Relaxed structures: Pt5Sn2

In Pt5Sn2, one Pt atom in 20 (12-fold site) was replaced by Ni, Pd or Au. All runs used one cell of 28 atoms, in which the atoms and the lattice relaxed.

Pt5Sn2 (P4/mmm), relaxed in GAM (VASP):
{"group": "P4/mmm", "cell": {"a": 4.102, "c": 7.6}, "sites": [["Pt", "1a", 0, 0, 0], ["Pt", "4i", 0, 0.5, 0.2618], ["Sn", "1b", 0, 0, 0.5], ["Sn", "1c", 0.5, 0.5, 0]]}

Ni substituting for Pt (12-fold site) in Pt5Sn2 (P4/mmm), 1 in 20, relaxed in r2SCAN (our DFT code):
{"group": "I4/mmm", "cell": {"a": 8.026, "c": 15.133}, "sites": [["Ni", "2a", 0, 0, 0], ["Pt", "2b", 0, 0, 0.5], ["Pt", "4c", 0, 0.5, 0], ["Pt", "16n", 0, 0.2473, 0.1278], ["Pt", "16n", 0, 0.2505, 0.3684], ["Sn", "4d", 0, 0.5, 0.25], ["Sn", "4e", 0, 0, 0.2492], ["Sn", "8h", 0.2484, 0.2484, 0]]}

Ni substituting for Pt (12-fold site) in Pt5Sn2 (P4/mmm), 1 in 20, relaxed in PBEsol (our DFT code):
{"group": "I4/mmm", "cell": {"a": 7.971, "c": 15.133}, "sites": [["Ni", "2a", 0, 0, 0], ["Pt", "2b", 0, 0, 0.5], ["Pt", "4c", 0, 0.5, 0], ["Pt", "16n", 0, 0.2475, 0.1281], ["Pt", "16n", 0, 0.2505, 0.3689], ["Sn", "4d", 0, 0.5, 0.25], ["Sn", "4e", 0, 0, 0.2495], ["Sn", "8h", 0.2478, 0.2478, 0]]}

Ni substituting for Pt (12-fold site) in Pt5Sn2 (P4/mmm), 1 in 20, relaxed in GAM (VASP):
{"group": "I4/mmm", "cell": {"a": 8.181, "c": 15.166}, "sites": [["Ni", "2a", 0, 0, 0], ["Pt", "2b", 0, 0, 0.5], ["Pt", "4c", 0, 0.5, 0], ["Pt", "16n", 0, 0.247, 0.1281], ["Pt", "16n", 0, 0.2506, 0.3691], ["Sn", "4d", 0, 0.5, 0.25], ["Sn", "4e", 0, 0, 0.2498], ["Sn", "8h", 0.2486, 0.2486, 0]]}

Ni substituting for Pt (12-fold site) in Pt5Sn2 (P4/mmm), 1 in 20, relaxed in HSE06 (our DFT code):
{"group": "I4/mmm", "cell": {"a": 8.033, "c": 14.992}, "sites": [["Ni", "2a", 0, 0, 0], ["Pt", "2b", 0, 0, 0.5], ["Pt", "4c", 0, 0.5, 0], ["Pt", "16n", 0, 0.2476, 0.1286], ["Pt", "16n", 0, 0.2504, 0.3681], ["Sn", "4d", 0, 0.5, 0.25], ["Sn", "4e", 0, 0, 0.2492], ["Sn", "8h", 0.2481, 0.2481, 0]]}

Pd substituting for Pt (12-fold site) in Pt5Sn2 (P4/mmm), 1 in 20, relaxed in r2SCAN (our DFT code):
{"group": "I4/mmm", "cell": {"a": 8.047, "c": 15.163}, "sites": [["Pd", "2a", 0, 0, 0], ["Pt", "2b", 0, 0, 0.5], ["Pt", "4c", 0, 0.5, 0], ["Pt", "16n", 0, 0.2498, 0.3688], ["Pt", "16n", 0, 0.2503, 0.1308], ["Sn", "4d", 0, 0.5, 0.25], ["Sn", "4e", 0, 0, 0.2494], ["Sn", "8h", 0.2494, 0.2494, 0]]}

Pd substituting for Pt (12-fold site) in Pt5Sn2 (P4/mmm), 1 in 20, relaxed in PBEsol (our DFT code):
{"group": "I4/mmm", "cell": {"a": 7.994, "c": 15.155}, "sites": [["Pd", "2a", 0, 0, 0], ["Pt", "2b", 0, 0, 0.5], ["Pt", "4c", 0, 0.5, 0], ["Pt", "16n", 0, 0.2498, 0.3692], ["Pt", "16n", 0, 0.2502, 0.1306], ["Sn", "4d", 0, 0.5, 0.25], ["Sn", "4e", 0, 0, 0.2496], ["Sn", "8h", 0.2491, 0.2491, 0]]}

Pd substituting for Pt (12-fold site) in Pt5Sn2 (P4/mmm), 1 in 20, relaxed in GAM (VASP):
{"group": "I4/mmm", "cell": {"a": 8.21, "c": 15.177}, "sites": [["Pd", "2a", 0, 0, 0], ["Pt", "2b", 0, 0, 0.5], ["Pt", "4c", 0, 0.5, 0], ["Pt", "16n", 0, 0.2499, 0.3691], ["Pt", "16n", 0, 0.2502, 0.1308], ["Sn", "4d", 0, 0.5, 0.25], ["Sn", "4e", 0, 0, 0.2496], ["Sn", "8h", 0.2497, 0.2497, 0]]}

Pd substituting for Pt (12-fold site) in Pt5Sn2 (P4/mmm), 1 in 20, relaxed in HSE06 (our DFT code):
{"group": "I4/mmm", "cell": {"a": 8.056, "c": 15.016}, "sites": [["Pd", "2a", 0, 0, 0], ["Pt", "2b", 0, 0, 0.5], ["Pt", "4c", 0, 0.5, 0], ["Pt", "16n", 0, 0.2498, 0.3684], ["Pt", "16n", 0, 0.2504, 0.1313], ["Sn", "4d", 0, 0.5, 0.25], ["Sn", "4e", 0, 0, 0.2494], ["Sn", "8h", 0.2494, 0.2494, 0]]}

Au substituting for Pt (12-fold site) in Pt5Sn2 (P4/mmm), 1 in 20, relaxed in r2SCAN (our DFT code):
{"group": "I4/mmm", "cell": {"a": 8.088, "c": 15.111}, "sites": [["Au", "2a", 0, 0, 0], ["Pt", "2b", 0, 0, 0.5], ["Pt", "4c", 0, 0.5, 0], ["Pt", "16n", 0, 0.2499, 0.3678], ["Pt", "16n", 0, 0.251, 0.1305], ["Sn", "4d", 0, 0.5, 0.25], ["Sn", "4e", 0, 0, 0.2489], ["Sn", "8h", 0.2454, 0.2454, 0.5]]}

Au substituting for Pt (12-fold site) in Pt5Sn2 (P4/mmm), 1 in 20, relaxed in PBEsol (our DFT code):
{"group": "I4/mmm", "cell": {"a": 8.035, "c": 15.099}, "sites": [["Au", "2a", 0, 0, 0], ["Pt", "2b", 0, 0, 0.5], ["Pt", "4c", 0, 0.5, 0], ["Pt", "16n", 0, 0.2499, 0.3681], ["Pt", "16n", 0, 0.251, 0.1302], ["Sn", "4d", 0, 0.5, 0.25], ["Sn", "4e", 0, 0, 0.2489], ["Sn", "8h", 0.2458, 0.2458, 0.5]]}

Au substituting for Pt (12-fold site) in Pt5Sn2 (P4/mmm), 1 in 20, relaxed in GAM (VASP):
{"group": "I4/mmm", "cell": {"a": 8.241, "c": 15.153}, "sites": [["Au", "2a", 0, 0, 0], ["Pt", "2b", 0, 0, 0.5], ["Pt", "4c", 0, 0.5, 0], ["Pt", "16n", 0, 0.2499, 0.3682], ["Pt", "16n", 0, 0.2511, 0.1305], ["Sn", "4d", 0, 0.5, 0.25], ["Sn", "4e", 0, 0, 0.2491], ["Sn", "8h", 0.2456, 0.2456, 0.5]]}

Au substituting for Pt (12-fold site) in Pt5Sn2 (P4/mmm), 1 in 20, relaxed in HSE06 (our DFT code):
{"group": "I4/mmm", "cell": {"a": 8.098, "c": 14.958}, "sites": [["Au", "2a", 0, 0, 0], ["Pt", "2b", 0, 0, 0.5], ["Pt", "4c", 0, 0.5, 0], ["Pt", "16n", 0, 0.2499, 0.3674], ["Pt", "16n", 0, 0.251, 0.1309], ["Sn", "4d", 0, 0.5, 0.25], ["Sn", "4e", 0, 0, 0.2489], ["Sn", "8h", 0.2451, 0.2451, 0.5]]}
